Relaxed structures: HfWN2

In HfWN2, every W atom was replaced by Cr, Nb or Mo. Each began in the structure of HfWN2, and the atoms and the lattice relaxed within its symmetry.

HfCrN2 (P-6m2), held on the lattice of HfWN2, relaxed in PBEsol (VASP) (doubtful):
{"group": "P-6m2", "cell": {"a": 2.92, "c": 5.835}, "sites": [["Cr", "1e", "2/3", "1/3", 0], ["Hf", "1f", "2/3", "1/3", 0.5], ["N", "2h", "1/3", "2/3", 0.2165]]}
